Relaxed structures: AgCd2FeO4

In AgCd2FeO4, every Fe atom was replaced by Al or Ga. Each began in the structure of AgCd2FeO4, and the atoms and the lattice relaxed within its symmetry.

AgCd2AlO4 (P2/m), held on the lattice of AgCd2FeO4, relaxed in PBEsol (VASP):
{"group": "P2/m", "cell": {"a": 5.65, "b": 3.115, "c": 5.802, "beta": 103.72}, "sites": [["Ag", "1f", 0, 0.5, 0.5], ["Al", "1d", 0.5, 0, 0], ["Cd", "1b", 0, 0.5, 0], ["Cd", "1g", 0.5, 0, 0.5], ["O", "2m", 0.1872, 0, 0.8004], ["O", "2n", 0.4063, 0.5, 0.1946]]}
